Relaxed structures: Mg26SnTe27

A second Sn atom was put on Mg sites at different distances from the first, in Sn-doped MgTe. All runs used one cell of 54 atoms, in which the atoms and the lattice relaxed.

Mg26SnTe27 (F-43m), relaxed in HSE06:
{"group": "F-43m", "cell": {"a": 19.471}, "sites": [["Mg", "16e", 0.1666, 0.1666, 0.3334], ["Mg", "16e", 0.1667, 0.1667, 0.6667], ["Mg", "24f", 0, 0, 0.3334], ["Mg", "48h", 0.0005, 0.1684, 0.8316], ["Sn", "4a", 0, 0, 0], ["Te", "4d", 0.25, 0.25, 0.75], ["Te", "16e", 0.0833, 0.0833, 0.4167], ["Te", "16e", 0.0905, 0.0905, 0.0905], ["Te", "24g", 0.0839, 0.25, 0.25], ["Te", "48h", 0.0834, 0.0834, 0.7499]]}

Mg26SnTe27 (F-43m), relaxed in PBEsol:
{"group": "F-43m", "cell": {"a": 19.392}, "sites": [["Mg", "16e", 0.1665, 0.1665, 0.3335], ["Mg", "16e", 0.1667, 0.1667, 0.6667], ["Mg", "24f", 0, 0, 0.3334], ["Mg", "48h", 0.0006, 0.1684, 0.8316], ["Sn", "4a", 0, 0, 0], ["Te", "4d", 0.25, 0.25, 0.75], ["Te", "16e", 0.0833, 0.0833, 0.4167], ["Te", "16e", 0.0903, 0.0903, 0.0903], ["Te", "24g", 0.0839, 0.25, 0.25], ["Te", "48h", 0.0834, 0.0834, 0.7498]]}

Mg26SnTe27 (F-43m), relaxed in r2SCAN:
{"group": "F-43m", "cell": {"a": 19.477}, "sites": [["Mg", "16e", 0.1666, 0.1666, 0.3334], ["Mg", "16e", 0.1667, 0.1667, 0.6667], ["Mg", "24f", 0, 0, 0.3334], ["Mg", "48h", 0.0006, 0.1684, 0.8316], ["Sn", "4a", 0, 0, 0], ["Te", "4d", 0.25, 0.25, 0.75], ["Te", "16e", 0.0833, 0.0833, 0.4167], ["Te", "16e", 0.0905, 0.0905, 0.0905], ["Te", "24g", 0.0838, 0.25, 0.25], ["Te", "48h", 0.0834, 0.0834, 0.7499]]}

Mg25Sn2Te27 (Cm), close pair, relaxed in HSE06:
{"group": "Cm", "cell": {"a": 23.812, "b": 13.899, "c": 13.748, "beta": 124.86}, "sites": [["Mg", "2a", 0.1678, 0.5, 0.6674], ["Mg", "2a", 0.1682, 0.5, 0.9998], ["Mg", "2a", 0.1684, 0.5, 0.3335], ["Mg", "2a", 0.3323, 0, 0.9998], ["Mg", "2a", 0.333, 0, 0.3337], ["Mg", "2a", 0.3332, 0, 0.6667], ["Mg", "2a", 0.4988, 0.5, 0.6677], ["Mg", "4b", 0.0001, 0.334, 0.6663], ["Mg", "4b", 0.0008, 0.339, 0.0003], ["Mg", "4b", 0.001, 0.3391, 0.3336], ["Mg", "4b", 0.1657, 0.1681, 0.0008], ["Mg", "4b", 0.1675, 0.1693, 0.6685], ["Mg", "4b", 0.1707, 0.1729, 0.339], ["Mg", "4b", 0.3291, 0.3274, 0.994], ["Mg", "4b", 0.3322, 0.3317, 0.6617], ["Mg", "4b", 0.3323, 0.3309, 0.3319], ["Sn", "2a", 0.4953, 0.5, 0.0049], ["Sn", "2a", 0.4971, 0.5, 0.3346], ["Te", "2a", 0.085, 0, 0.9162], ["Te", "2a", 0.0904, 0, 0.6027], ["Te", "2a", 0.1002, 0, 0.2741], ["Te", "2a", 0.2515, 0.5, 0.5832], ["Te", "2a", 0.2521, 0.5, 0.2499], ["Te", "2a", 0.2523, 0.5, 0.917], ["Te", "2a", 0.4158, 0, 0.9161], ["Te", "2a", 0.416, 0, 0.2491], ["Te", "2a", 0.4171, 0, 0.5834], ["Te", "4b", 0.0841, 0.3349, 0.9163], ["Te", "4b", 0.0842, 0.3346, 0.5833], ["Te", "4b", 0.0847, 0.3351, 0.2502], ["Te", "4b", 0.2474, 0.1637, 0.9154], ["Te", "4b", 0.25, 0.166, 0.2497], ["Te", "4b", 0.2509, 0.1666, 0.5852], ["Te", "4b", 0.4096, 0.3145, 0.9068], ["Te", "4b", 0.41, 0.3143, 0.2402], ["Te", "4b", 0.4175, 0.3328, 0.5818]]}

Mg25Sn2Te27 (Cm), close pair, relaxed in PBEsol:
{"group": "Cm", "cell": {"a": 23.735, "b": 13.837, "c": 13.695, "beta": 124.98}, "sites": [["Mg", "2a", 0.1679, 0.5, 0.668], ["Mg", "2a", 0.1682, 0.5, 0.0002], ["Mg", "2a", 0.1684, 0.5, 0.3342], ["Mg", "2a", 0.3323, 0, 0.9995], ["Mg", "2a", 0.3329, 0, 0.3336], ["Mg", "2a", 0.3331, 0, 0.6664], ["Mg", "2a", 0.4986, 0.5, 0.6668], ["Mg", "4b", 0.0001, 0.3341, 0.6665], ["Mg", "4b", 0.001, 0.339, 0.0007], ["Mg", "4b", 0.0011, 0.3391, 0.3342], ["Mg", "4b", 0.1658, 0.168, 0.0005], ["Mg", "4b", 0.167, 0.169, 0.6672], ["Mg", "4b", 0.1707, 0.1733, 0.3383], ["Mg", "4b", 0.3291, 0.3276, 0.9945], ["Mg", "4b", 0.3323, 0.3318, 0.6625], ["Mg", "4b", 0.3324, 0.3313, 0.3327], ["Sn", "2a", 0.4956, 0.5, 0.0037], ["Sn", "2a", 0.4967, 0.5, 0.3311], ["Te", "2a", 0.0855, 0, 0.9153], ["Te", "2a", 0.0889, 0, 0.5991], ["Te", "2a", 0.1003, 0, 0.2716], ["Te", "2a", 0.2516, 0.5, 0.5841], ["Te", "2a", 0.252, 0.5, 0.2505], ["Te", "2a", 0.2524, 0.5, 0.9178], ["Te", "2a", 0.4157, 0, 0.916], ["Te", "2a", 0.4159, 0, 0.249], ["Te", "2a", 0.417, 0, 0.5835], ["Te", "4b", 0.0842, 0.3349, 0.9166], ["Te", "4b", 0.0842, 0.3347, 0.5838], ["Te", "4b", 0.0846, 0.3352, 0.2505], ["Te", "4b", 0.2473, 0.1635, 0.9148], ["Te", "4b", 0.2502, 0.1662, 0.2496], ["Te", "4b", 0.2508, 0.1666, 0.5851], ["Te", "4b", 0.41, 0.315, 0.9083], ["Te", "4b", 0.4102, 0.315, 0.2414], ["Te", "4b", 0.4175, 0.3327, 0.5826]]}

Mg25Sn2Te27 (Cm), close pair, relaxed in r2SCAN:
{"group": "Cm", "cell": {"a": 23.815, "b": 13.908, "c": 13.748, "beta": 124.87}, "sites": [["Mg", "2a", 0.168, 0.5, 0.6676], ["Mg", "2a", 0.1683, 0.5, 0.9999], ["Mg", "2a", 0.1686, 0.5, 0.3338], ["Mg", "2a", 0.3321, 0, 0.9996], ["Mg", "2a", 0.3329, 0, 0.3336], ["Mg", "2a", 0.3331, 0, 0.6667], ["Mg", "2a", 0.4985, 0.5, 0.6675], ["Mg", "4b", 0.0001, 0.3341, 0.6664], ["Mg", "4b", 0.0009, 0.3392, 0.0005], ["Mg", "4b", 0.0011, 0.3392, 0.3338], ["Mg", "4b", 0.1655, 0.1679, 0.0008], ["Mg", "4b", 0.1672, 0.1691, 0.6678], ["Mg", "4b", 0.1708, 0.1732, 0.3389], ["Mg", "4b", 0.329, 0.3272, 0.994], ["Mg", "4b", 0.3323, 0.3316, 0.662], ["Mg", "4b", 0.3325, 0.331, 0.3321], ["Sn", "2a", 0.4948, 0.5, 0.0054], ["Sn", "2a", 0.4967, 0.5, 0.3327], ["Te", "2a", 0.0844, 0, 0.9163], ["Te", "2a", 0.0896, 0, 0.6012], ["Te", "2a", 0.101, 0, 0.2742], ["Te", "2a", 0.2518, 0.5, 0.5836], ["Te", "2a", 0.2524, 0.5, 0.2501], ["Te", "2a", 0.2526, 0.5, 0.9173], ["Te", "2a", 0.4158, 0, 0.9163], ["Te", "2a", 0.416, 0, 0.2491], ["Te", "2a", 0.417, 0, 0.5834], ["Te", "4b", 0.0842, 0.335, 0.9164], ["Te", "4b", 0.0843, 0.3347, 0.5834], ["Te", "4b", 0.0849, 0.3352, 0.2503], ["Te", "4b", 0.247, 0.1635, 0.915], ["Te", "4b", 0.2502, 0.1662, 0.2497], ["Te", "4b", 0.2509, 0.1667, 0.5853], ["Te", "4b", 0.4096, 0.3139, 0.907], ["Te", "4b", 0.41, 0.3139, 0.2402], ["Te", "4b", 0.4176, 0.3327, 0.582]]}

Mg25Sn2Te27 (Imm2), middle pair, relaxed in HSE06:
{"group": "Imm2", "cell": {"a": 13.825, "b": 13.825, "c": 19.551}, "sites": [["Mg", "2a", 0, 0, 0.3333], ["Mg", "4c", 0.163, 0.5, 0.1663], ["Mg", "4c", 0.1637, 0.5, 0.4998], ["Mg", "4c", 0.1669, 0.5, 0.8333], ["Mg", "4d", 0, 0.3331, 0.3334], ["Mg", "4d", 0, 0.3364, 0.6669], ["Mg", "4d", 0, 0.337, 0.0004], ["Mg", "8e", 0.1677, 0.1689, 0.1683], ["Mg", "8e", 0.1689, 0.1677, 0.4983], ["Mg", "8e", 0.1704, 0.1704, 0.8333], ["Sn", "2a", 0, 0, 0.6673], ["Sn", "2a", 0, 0, 0.9993], ["Te", "2b", 0, 0.5, 0.2507], ["Te", "2b", 0, 0.5, 0.5833], ["Te", "2b", 0, 0.5, 0.916], ["Te", "4c", 0.1668, 0, 0.4165], ["Te", "4c", 0.18, 0, 0.0904], ["Te", "4c", 0.1817, 0, 0.7573], ["Te", "4d", 0, 0.1668, 0.2501], ["Te", "4d", 0, 0.1801, 0.5763], ["Te", "4d", 0, 0.1817, 0.9093], ["Te", "8e", 0.1659, 0.3337, 0.4168], ["Te", "8e", 0.1663, 0.3341, 0.7498], ["Te", "8e", 0.1664, 0.3336, 0.0833]]}

Mg25Sn2Te27 (Imm2), middle pair, relaxed in PBEsol:
{"group": "Imm2", "cell": {"a": 13.763, "b": 13.765, "c": 19.466}, "sites": [["Mg", "2a", 0, 0, 0.6667], ["Mg", "4c", 0.1631, 0.5, 0.8338], ["Mg", "4c", 0.1639, 0.5, 0.5003], ["Mg", "4c", 0.1669, 0.5, 0.1667], ["Mg", "4d", 0, 0.3331, 0.6666], ["Mg", "4d", 0, 0.3362, 0.3331], ["Mg", "4d", 0, 0.337, 0.9995], ["Mg", "8e", 0.1675, 0.1689, 0.8318], ["Mg", "8e", 0.1689, 0.1675, 0.5016], ["Mg", "8e", 0.1703, 0.1704, 0.1667], ["Sn", "2a", 0, 0, 0.0009], ["Sn", "2a", 0, 0, 0.3326], ["Te", "2b", 0, 0.5, 0.0841], ["Te", "2b", 0, 0.5, 0.4167], ["Te", "2b", 0, 0.5, 0.7492], ["Te", "4c", 0.1667, 0, 0.5835], ["Te", "4c", 0.1794, 0, 0.9099], ["Te", "4c", 0.1811, 0, 0.243], ["Te", "4d", 0, 0.1667, 0.7498], ["Te", "4d", 0, 0.1795, 0.4234], ["Te", "4d", 0, 0.1813, 0.0904], ["Te", "8e", 0.1658, 0.3337, 0.5831], ["Te", "8e", 0.1663, 0.3342, 0.2502], ["Te", "8e", 0.1665, 0.3336, 0.9166]]}

Mg25Sn2Te27 (Imm2), middle pair, relaxed in r2SCAN:
{"group": "Imm2", "cell": {"a": 13.825, "b": 13.829, "c": 19.558}, "sites": [["Mg", "2a", 0, 0, 0.6666], ["Mg", "4c", 0.1631, 0.5, 0.8337], ["Mg", "4c", 0.1637, 0.5, 0.5003], ["Mg", "4c", 0.1669, 0.5, 0.1668], ["Mg", "4d", 0, 0.3332, 0.6665], ["Mg", "4d", 0, 0.3363, 0.333], ["Mg", "4d", 0, 0.337, 0.9996], ["Mg", "8e", 0.1675, 0.1689, 0.8317], ["Mg", "8e", 0.1689, 0.1676, 0.5016], ["Mg", "8e", 0.1704, 0.1704, 0.1667], ["Sn", "2a", 0, 0, 0.0009], ["Sn", "2a", 0, 0, 0.3327], ["Te", "2b", 0, 0.5, 0.0841], ["Te", "2b", 0, 0.5, 0.4166], ["Te", "2b", 0, 0.5, 0.7493], ["Te", "4c", 0.1668, 0, 0.5835], ["Te", "4c", 0.18, 0, 0.9096], ["Te", "4c", 0.1816, 0, 0.2426], ["Te", "4d", 0, 0.1668, 0.7498], ["Te", "4d", 0, 0.1802, 0.4237], ["Te", "4d", 0, 0.1819, 0.0907], ["Te", "8e", 0.1659, 0.3337, 0.5831], ["Te", "8e", 0.1664, 0.3341, 0.2502], ["Te", "8e", 0.1664, 0.3336, 0.9166]]}

Mg25Sn2Te27 (R3m), far pair, relaxed in HSE06:
{"group": "R3m", "cell": {"a": 13.822, "c": 33.872}, "sites": [["Mg", "3a", 0, 0, 0.3335], ["Mg", "9b", 0.1091, 0.5546, 0.554], ["Mg", "9b", 0.1092, 0.5546, 0.221], ["Mg", "9b", 0.1108, 0.5554, 0.8889], ["Mg", "9b", 0.2208, 0.4415, 0.4453], ["Mg", "9b", 0.2209, 0.4417, 0.7789], ["Mg", "9b", 0.2222, 0.1111, 0.4446], ["Mg", "18c", 0.0005, 0.33, 0.3337], ["Sn", "3a", 0, 0, 0.0001], ["Sn", "3a", 0, 0, 0.6663], ["Te", "3a", 0, 0, 0.0907], ["Te", "3a", 0, 0, 0.4168], ["Te", "3a", 0, 0, 0.7567], ["Te", "9b", 0.0915, 0.5458, 0.3033], ["Te", "9b", 0.0932, 0.5466, 0.6361], ["Te", "9b", 0.1106, 0.2212, 0.3054], ["Te", "9b", 0.2212, 0.1106, 0.1946], ["Te", "9b", 0.2216, 0.1108, 0.8611], ["Te", "9b", 0.222, 0.111, 0.5278], ["Te", "18c", 0.0002, 0.3335, 0.0834]]}

Mg25Sn2Te27 (R3m), far pair, relaxed in PBEsol:
{"group": "R3m", "cell": {"a": 13.76, "c": 33.731}, "sites": [["Mg", "3a", 0, 0, 0.3335], ["Mg", "9b", 0.1094, 0.5547, 0.554], ["Mg", "9b", 0.1097, 0.5548, 0.221], ["Mg", "9b", 0.1108, 0.5554, 0.8889], ["Mg", "9b", 0.2207, 0.4414, 0.4453], ["Mg", "9b", 0.2208, 0.4416, 0.7788], ["Mg", "9b", 0.2222, 0.1111, 0.4445], ["Mg", "18c", 0.0006, 0.3303, 0.3338], ["Sn", "3a", 0, 0, 0.0002], ["Sn", "3a", 0, 0, 0.6665], ["Te", "3a", 0, 0, 0.0905], ["Te", "3a", 0, 0, 0.4168], ["Te", "3a", 0, 0, 0.7567], ["Te", "9b", 0.0924, 0.5462, 0.3033], ["Te", "9b", 0.0941, 0.547, 0.6362], ["Te", "9b", 0.1106, 0.2211, 0.3054], ["Te", "9b", 0.2212, 0.1106, 0.1947], ["Te", "9b", 0.2217, 0.1109, 0.8611], ["Te", "9b", 0.2221, 0.1111, 0.5277], ["Te", "18c", 0.0002, 0.3335, 0.0834]]}

Mg25Sn2Te27 (R3m), far pair, relaxed in r2SCAN:
{"group": "R3m", "cell": {"a": 13.825, "c": 33.882}, "sites": [["Mg", "3a", 0, 0, 0.3335], ["Mg", "9b", 0.1093, 0.5547, 0.554], ["Mg", "9b", 0.1094, 0.5547, 0.221], ["Mg", "9b", 0.1109, 0.5555, 0.8889], ["Mg", "9b", 0.2208, 0.4415, 0.4453], ["Mg", "9b", 0.2209, 0.4417, 0.7788], ["Mg", "9b", 0.2222, 0.1111, 0.4446], ["Mg", "18c", 0.0006, 0.3302, 0.3337], ["Sn", "3a", 0, 0, 0], ["Sn", "3a", 0, 0, 0.6663], ["Te", "3a", 0, 0, 0.0907], ["Te", "3a", 0, 0, 0.4168], ["Te", "3a", 0, 0, 0.7568], ["Te", "9b", 0.0915, 0.5457, 0.3032], ["Te", "9b", 0.0929, 0.5465, 0.6361], ["Te", "9b", 0.1106, 0.2212, 0.3055], ["Te", "9b", 0.2213, 0.1107, 0.1946], ["Te", "9b", 0.2217, 0.1108, 0.861], ["Te", "9b", 0.2221, 0.1111, 0.5278], ["Te", "18c", 0.0002, 0.3335, 0.0834]]}
